Relaxed structures: Ba2V3O9

In Ba2V3O9, one V atom in 6 (site 2 of 3) was replaced by Mo, Ta or W. All runs used one cell of 28 atoms, in which the atoms and the lattice relaxed.

Ba2V3O9 (P21), spin-polarized, relaxed in r2SCAN:
{"group": "P2_1", "cell": {"a": 8.315, "b": 5.897, "c": 9.35, "beta": 114.44}, "sites": [["Ba", "2a", 0.2027, 0.0039, 0.0889], ["Ba", "2a", 0.2051, 0.4746, 0.7325], ["O", "2a", 0.007, 0.2711, 0.1999], ["O", "2a", 0.0177, 0.0446, 0.571], ["O", "2a", 0.0189, 0.7263, 0.1826], ["O", "2a", 0.2751, 0.4902, 0.0494], ["O", "2a", 0.322, 0.4912, 0.4266], ["O", "2a", 0.3375, 0.0061, 0.4244], ["O", "2a", 0.381, 0.0149, 0.9081], ["O", "2a", 0.4739, 0.7493, 0.7018], ["O", "2a", 0.4851, 0.2424, 0.7017], ["V", "2a", 0.083, 0.5067, 0.3097], ["V", "2a", 0.4809, 0.2156, 0.4888], ["V", "2a", 0.4845, 0.4975, 0.1833]]}

Ba2V3O9 (P21), spin-polarized, relaxed in PBEsol:
{"group": "P2_1", "cell": {"a": 8.389, "b": 5.785, "c": 9.307, "beta": 114.81}, "sites": [["Ba", "2a", 0.1982, 0.469, 0.7321], ["Ba", "2a", 0.2093, 0.0032, 0.091], ["O", "2a", 0.0079, 0.2655, 0.198], ["O", "2a", 0.0092, 0.0535, 0.572], ["O", "2a", 0.0175, 0.7279, 0.1739], ["O", "2a", 0.2861, 0.4934, 0.049], ["O", "2a", 0.3243, 0.4906, 0.4183], ["O", "2a", 0.341, 0.9988, 0.4201], ["O", "2a", 0.3685, 0.0167, 0.9004], ["O", "2a", 0.4673, 0.7443, 0.6986], ["O", "2a", 0.4739, 0.2454, 0.6962], ["V", "2a", 0.0861, 0.5078, 0.3053], ["V", "2a", 0.4824, 0.2207, 0.4886], ["V", "2a", 0.4939, 0.4977, 0.1868]]}

Ba2V3O9 (P21), spin-polarized, relaxed in r2SCAN+D3(BJ)-ATM:
{"group": "P2_1", "cell": {"a": 8.209, "b": 5.904, "c": 9.298, "beta": 114.29}, "sites": [["Ba", "2a", 0.198, 0.0043, 0.0887], ["Ba", "2a", 0.2102, 0.4767, 0.7336], ["O", "2a", 0.0035, 0.2722, 0.2004], ["O", "2a", 0.0167, 0.7265, 0.1862], ["O", "2a", 0.0256, 0.0416, 0.5694], ["O", "2a", 0.2649, 0.4896, 0.0487], ["O", "2a", 0.3201, 0.4908, 0.4315], ["O", "2a", 0.3352, 0.0065, 0.4263], ["O", "2a", 0.3906, 0.0151, 0.9169], ["O", "2a", 0.4782, 0.7502, 0.7045], ["O", "2a", 0.4904, 0.242, 0.7046], ["V", "2a", 0.0789, 0.5061, 0.3125], ["V", "2a", 0.4779, 0.4976, 0.1797], ["V", "2a", 0.4805, 0.2153, 0.489]]}

Mo substituting for V (site 2 of 3) in Ba2V3O9 (P21), 1 in 6, spin-polarized, relaxed in r2SCAN:
28
Lattice="-0.009 -5.8022 0.0058 -8.6342 -0.0122 0.0731 4.081 0.0136 -8.5994" pbc="T T T"
O -2.202 -0.017 -8.146
O 0.607 -5.766 -7.671
Ba -3.13 -2.901 -7.749
O -5.084 -4.503 -7.084
O -5.211 -1.384 -6.901
Mo -0.953 -0.022 -6.912
Ba 1.448 -3.031 -6.271
V -5.014 -5.784 -5.981
O -1.096 -1.521 -5.954
O -1.134 -4.344 -5.93
O -3.454 -0.027 -5.077
O 2.317 -5.548 -5.023
O -3.219 -2.923 -4.959
V -2.372 -4.361 -4.162
V -2.33 -1.496 -4.175
O 1.694 -2.624 -3.666
O -1.356 -0.021 -3.62
O -1.164 -2.933 -3.381
V 0.446 -2.872 -2.575
O -3.5 -4.372 -2.523
O -3.429 -1.486 -2.533
Ba -5.909 -0.193 -2.356
O 0.713 -4.275 -1.675
V -3.592 -2.921 -1.538
O 0.561 -1.591 -1.474
Ba -1.453 -5.782 -0.874
O -5.065 -2.817 -0.746
O -2.35 -2.961 -0.406

Mo substituting for V (site 2 of 3) in Ba2V3O9 (P21), 1 in 6, spin-polarized, relaxed in PBEsol:
28
Lattice="-0.0129 -5.7439 0.0079 -8.6156 -0.0179 0.0607 4.0605 0.0194 -8.5148" pbc="T T T"
O -2.189 -0.009 -8.082
Ba -3.127 -2.875 -7.681
O 0.616 -5.694 -7.579
O -5.077 -4.459 -7.064
O -5.222 -1.396 -6.832
Mo -0.948 -0.024 -6.833
Ba 1.45 -3.035 -6.208
V -4.996 -5.724 -5.937
O -1.086 -1.532 -5.886
O -1.128 -4.288 -5.847
O -3.416 -0.029 -5.062
O 2.338 -5.433 -4.948
O -3.22 -2.898 -4.946
V -2.382 -4.316 -4.119
V -2.331 -1.485 -4.138
O 1.663 -2.542 -3.639
O -1.346 -0.021 -3.58
O -1.189 -2.909 -3.339
O -3.518 -4.354 -2.521
V 0.426 -2.837 -2.542
O -3.432 -1.454 -2.534
Ba -5.924 -0.236 -2.33
O 0.716 -4.249 -1.662
V -3.607 -2.894 -1.543
O 0.54 -1.569 -1.421
Ba -1.466 -5.716 -0.867
O -5.093 -2.762 -0.779
O -2.382 -2.944 -0.392

Mo substituting for V (site 2 of 3) in Ba2V3O9 (P21), 1 in 6, spin-polarized, relaxed in r2SCAN+D3(BJ)-ATM:
28
Lattice="-0.0066 -5.8014 0.0057 -8.5358 -0.0088 0.0688 4.0305 0.0119 -8.5668" pbc="T T T"
O -2.238 -0.022 -8.13
O 0.576 -5.761 -7.694
Ba -3.121 -2.897 -7.721
O -5.055 -4.496 -7.039
O -5.175 -1.376 -6.888
Mo -0.975 -0.02 -6.914
Ba 1.383 -3.016 -6.264
V -5.005 -5.785 -5.95
O -1.159 -4.341 -5.934
O -1.114 -1.516 -5.95
O 2.2 -5.577 -5.018
O -3.472 -0.027 -5.008
O -3.216 -2.918 -4.923
V -2.309 -1.493 -4.159
V -2.352 -4.357 -4.148
O -6.791 -2.666 -3.593
O -1.327 -0.017 -3.624
O -1.12 -2.93 -3.408
V 0.48 -2.877 -2.585
O -3.443 -4.368 -2.486
O -3.372 -1.484 -2.493
Ba -5.812 -0.167 -2.372
O 0.731 -4.27 -1.667
V -3.506 -2.92 -1.497
O 0.595 -1.586 -1.499
Ba -1.403 -5.783 -0.877
O -4.94 -2.827 -0.636
O -2.223 -2.958 -0.417

Mo substituting for V (site 2 of 3) in Ba2V3O9 (P21), 1 in 6, spin-polarized, relaxed in HSE06:
28
Lattice="-0.0156 -5.8175 0.0054 -8.7085 -0.022 0.0555 4.0987 0.0177 -8.584" pbc="T T T"
O -2.155 -0.014 -8.152
Ba -3.164 -2.914 -7.756
O 0.619 -5.789 -7.621
O -5.103 -4.547 -7.105
O -5.251 -1.398 -6.853
Mo -0.938 -0.027 -6.901
Ba 1.494 -3.071 -6.254
V -5.032 -5.801 -5.985
O -1.1 -1.512 -5.953
O -1.132 -4.381 -5.922
O -3.463 -0.032 -5.1
O -3.203 -2.935 -4.96
O -6.295 -5.532 -4.941
V -2.405 -4.386 -4.163
V -2.358 -1.496 -4.179
O 1.608 -2.576 -3.67
O -1.403 -0.029 -3.601
O -1.21 -2.94 -3.354
V 0.397 -2.868 -2.568
O -3.556 -4.374 -2.538
O -3.485 -1.507 -2.549
Ba -6.001 -0.243 -2.358
O 0.694 -4.276 -1.71
V -3.673 -2.932 -1.564
O 0.509 -1.615 -1.448
Ba -1.499 -5.783 -0.888
O -5.163 -2.818 -0.84
O -2.484 -2.981 -0.393

Ta substituting for V (site 2 of 3) in Ba2V3O9 (P21), 1 in 6, spin-polarized, relaxed in r2SCAN:
28
Lattice="-0.0026 -6.0391 0.005 -8.2413 -0.0043 0.013 3.8407 0.0095 -8.531" pbc="T T T"
O -2.433 -0.111 -8.201
O 0.454 -5.865 -7.786
Ba -3.139 -2.972 -7.801
O -4.917 -4.695 -6.946
Ta -1.131 -0.016 -6.937
O -5.13 -1.356 -6.818
Ba 1.146 -3.193 -6.315
V -4.925 -6.003 -5.878
O -1.382 -4.481 -5.933
O -1.204 -1.601 -5.911
O 2.016 -5.751 -4.884
O -3.34 -2.945 -4.868
O -3.386 -0.074 -4.888
V -2.359 -1.759 -4.317
V -2.123 -4.731 -4.116
O -6.478 -2.733 -3.73
O -1.166 -5.958 -3.595
O -1.079 -3.094 -3.582
V 0.509 -2.983 -2.682
O -3.245 -4.5 -2.51
O -3.104 -1.574 -2.491
Ba -5.528 -0.182 -2.305
O 0.777 -4.365 -1.75
O 0.559 -1.683 -1.611
V -3.235 -3.036 -1.511
Ba -1.249 -5.998 -0.763
O -4.622 -2.908 -0.586
O -1.934 -3.113 -0.465

Ta substituting for V (site 2 of 3) in Ba2V3O9 (P21), 1 in 6, spin-polarized, relaxed in PBEsol:
28
Lattice="-0.006 -5.971 0.0046 -8.2781 -0.009 -0.0055 3.8388 0.0111 -8.4555" pbc="T T T"
O -2.398 -0.125 -8.131
O 0.476 -5.782 -7.658
Ba -3.134 -2.937 -7.736
O -4.934 -4.639 -6.97
O -5.16 -1.364 -6.791
Ta -1.121 -0.019 -6.839
Ba 1.188 -3.194 -6.236
V -4.906 -5.932 -5.88
O -1.353 -4.394 -5.863
O -1.157 -1.621 -5.833
O -3.325 -0.077 -4.954
O -3.349 -2.922 -4.869
O 2.11 -5.633 -4.826
V -2.363 -1.745 -4.294
V -2.144 -4.682 -4.088
O -6.573 -2.653 -3.693
O -1.179 -5.901 -3.549
O -1.133 -3.061 -3.501
V 0.461 -2.944 -2.619
O -3.313 -4.486 -2.539
O -3.16 -1.526 -2.516
Ba -5.608 -0.233 -2.284
O 0.754 -4.337 -1.71
V -3.315 -3.004 -1.557
O 0.513 -1.658 -1.525
Ba -1.318 -5.921 -0.767
O -4.741 -2.854 -0.699
O -2.055 -3.089 -0.459

Ta substituting for V (site 2 of 3) in Ba2V3O9 (P21), 1 in 6, spin-polarized, relaxed in r2SCAN+D3(BJ)-ATM:
28
Lattice="-0.0027 -6.0528 0.0058 -8.125 -0.0046 0.022 3.7957 0.0108 -8.5004" pbc="T T T"
O -2.453 -0.114 -8.179
O 0.43 -5.868 -7.81
Ba -3.117 -2.976 -7.77
O -4.86 -4.708 -6.884
Ta -1.137 -0.015 -6.933
O -5.083 -1.353 -6.781
Ba 1.097 -3.195 -6.307
O -1.4 -4.498 -5.927
O -1.211 -1.598 -5.905
V -4.9 -6.02 -5.829
O 1.905 -5.77 -4.869
O -3.322 -2.949 -4.824
O -3.384 -0.08 -4.809
V -2.332 -1.767 -4.291
V -2.094 -4.744 -4.095
O -6.316 -2.742 -3.73
O -1.125 -5.966 -3.591
O -1.032 -3.107 -3.604
V 0.549 -2.993 -2.699
O -3.182 -4.502 -2.469
O -3.023 -1.584 -2.447
Ba -5.414 -0.174 -2.3
O -7.31 -4.372 -1.733
O 0.584 -1.688 -1.637
V -3.146 -3.043 -1.465
Ba -1.185 -6.007 -0.758
O -1.817 -3.131 -0.459
O -4.497 -2.906 -0.489

Ta substituting for V (site 2 of 3) in Ba2V3O9 (P21), 1 in 6, spin-polarized, relaxed in HSE06:
28
Lattice="-0.0042 -5.9814 0.0067 -8.463 -0.0065 -0.0109 3.9192 0.0129 -8.5493" pbc="T T T"
O -2.332 -0.096 -8.221
Ba -3.167 -2.951 -7.836
O 0.538 -5.819 -7.65
O -5.001 -4.657 -7.045
O -5.2 -1.356 -6.851
Ta -1.089 -0.015 -6.899
Ba 1.276 -3.189 -6.277
V -4.948 -5.938 -5.958
O -1.326 -4.425 -5.895
O -1.175 -1.596 -5.883
O -3.364 -0.063 -5.047
O -6.183 -5.674 -4.9
O -3.353 -2.918 -4.94
V -2.409 -1.733 -4.352
V -2.185 -4.678 -4.137
O 1.627 -2.674 -3.699
O -1.269 -5.904 -3.572
O -1.19 -3.052 -3.505
O -3.39 -4.466 -2.592
V 0.404 -2.946 -2.626
O -3.28 -1.551 -2.58
Ba -5.778 -0.217 -2.312
O 0.685 -4.335 -1.737
V -3.458 -3.005 -1.614
O 0.474 -1.673 -1.535
Ba -1.402 -5.948 -0.767
O -4.921 -2.888 -0.849
O -2.259 -3.059 -0.466

W substituting for V (site 2 of 3) in Ba2V3O9 (P21), 1 in 6, spin-polarized, relaxed in r2SCAN:
28
Lattice="-0.0104 -5.8076 0.0074 -8.649 -0.0141 0.0725 4.087 0.0166 -8.6011" pbc="T T T"
O -2.209 -0.012 -8.155
Ba -3.142 -2.905 -7.755
O 0.619 -5.772 -7.673
O -5.092 -4.509 -7.089
O -5.217 -1.385 -6.902
W -0.952 -0.022 -6.91
Ba 1.462 -3.032 -6.272
V -5.016 -5.788 -5.984
O -1.126 -4.341 -5.923
O -1.09 -1.53 -5.95
O -3.446 -0.026 -5.095
O 2.336 -5.548 -5.019
O -3.226 -2.926 -4.961
V -2.381 -4.362 -4.158
V -2.338 -1.501 -4.172
O 1.682 -2.619 -3.669
O -1.367 -0.022 -3.618
O -1.177 -2.936 -3.37
V 0.438 -2.874 -2.574
O -3.515 -4.375 -2.524
O -3.443 -1.488 -2.535
Ba -5.928 -0.2 -2.352
O 0.71 -4.278 -1.679
V -3.603 -2.923 -1.538
O 0.555 -1.595 -1.471
Ba -1.46 -5.786 -0.874
O -5.076 -2.816 -0.744
O -2.361 -2.963 -0.408

W substituting for V (site 2 of 3) in Ba2V3O9 (P21), 1 in 6, spin-polarized, relaxed in PBEsol:
28
Lattice="-0.0157 -5.7506 0.0096 -8.6318 -0.0218 0.0607 4.0678 0.0236 -8.5169" pbc="T T T"
O -2.198 -0.001 -8.087
Ba -3.14 -2.879 -7.688
O 0.625 -5.705 -7.579
O -5.086 -4.467 -7.07
O -5.225 -1.397 -6.835
W -0.948 -0.024 -6.827
Ba 1.468 -3.034 -6.208
V -4.994 -5.73 -5.943
O -1.077 -1.544 -5.879
O -1.114 -4.283 -5.835
O -3.399 -0.028 -5.089
O -6.267 -5.455 -4.883
O -3.229 -2.901 -4.949
V -2.391 -4.317 -4.113
V -2.34 -1.494 -4.134
O 1.649 -2.536 -3.641
O -1.36 -0.024 -3.575
O -1.204 -2.913 -3.327
O -3.536 -4.359 -2.523
V 0.416 -2.838 -2.541
O -3.449 -1.457 -2.538
Ba -5.944 -0.245 -2.325
O 0.712 -4.251 -1.666
V -3.624 -2.897 -1.545
O 0.531 -1.573 -1.417
Ba -1.476 -5.721 -0.867
O -5.11 -2.761 -0.781
O -2.4 -2.95 -0.393

W substituting for V (site 2 of 3) in Ba2V3O9 (P21), 1 in 6, spin-polarized, relaxed in r2SCAN+D3(BJ)-ATM:
28
Lattice="-0.0077 -5.8057 0.0072 -8.5525 -0.0101 0.0688 4.038 0.0145 -8.5695" pbc="T T T"
O -2.243 -0.018 -8.138
O 0.59 -5.764 -7.695
Ba -3.131 -2.899 -7.728
O -5.062 -4.5 -7.045
O -5.181 -1.377 -6.891
W -0.972 -0.02 -6.912
Ba 1.399 -3.017 -6.265
V -5.007 -5.788 -5.955
O -1.15 -4.337 -5.928
O -1.105 -1.524 -5.946
O 2.221 -5.576 -5.015
O -3.464 -0.026 -5.028
O -3.222 -2.92 -4.926
V -2.318 -1.497 -4.155
V -2.361 -4.357 -4.144
O -6.821 -2.661 -3.596
O -1.337 -0.018 -3.621
O -1.135 -2.932 -3.395
V 0.472 -2.878 -2.584
O -3.46 -4.37 -2.488
O -3.388 -1.485 -2.497
Ba -5.833 -0.174 -2.367
O 0.728 -4.272 -1.67
V -3.519 -2.921 -1.498
O 0.588 -1.59 -1.495
Ba -1.41 -5.787 -0.876
O -4.952 -2.825 -0.635
O -2.235 -2.96 -0.42

W substituting for V (site 2 of 3) in Ba2V3O9 (P21), 1 in 6, spin-polarized, relaxed in HSE06:
28
Lattice="-0.0178 -5.8276 0.0072 -8.7214 -0.025 0.0532 4.1021 0.0216 -8.5837" pbc="T T T"
O -2.167 -0.007 -8.164
Ba -3.178 -2.921 -7.763
O 0.633 -5.798 -7.621
O -5.11 -4.558 -7.11
O -5.255 -1.401 -6.853
W -0.94 -0.026 -6.898
Ba 1.506 -3.074 -6.254
V -5.034 -5.811 -5.988
O -1.127 -4.379 -5.909
O -1.098 -1.526 -5.946
O -3.454 -0.031 -5.117
O -3.209 -2.941 -4.958
O -6.291 -5.539 -4.938
V -2.413 -4.392 -4.159
V -2.366 -1.5 -4.176
O 1.593 -2.573 -3.673
O -1.412 -0.03 -3.6
O -1.225 -2.946 -3.343
V 0.387 -2.872 -2.568
O -3.5 -1.51 -2.553
O -3.57 -4.379 -2.54
Ba -6.021 -0.252 -2.355
O 0.69 -4.281 -1.715
V -3.683 -2.936 -1.565
O 0.502 -1.621 -1.445
Ba -1.505 -5.791 -0.888
O -5.171 -2.819 -0.836
O -2.493 -2.986 -0.397
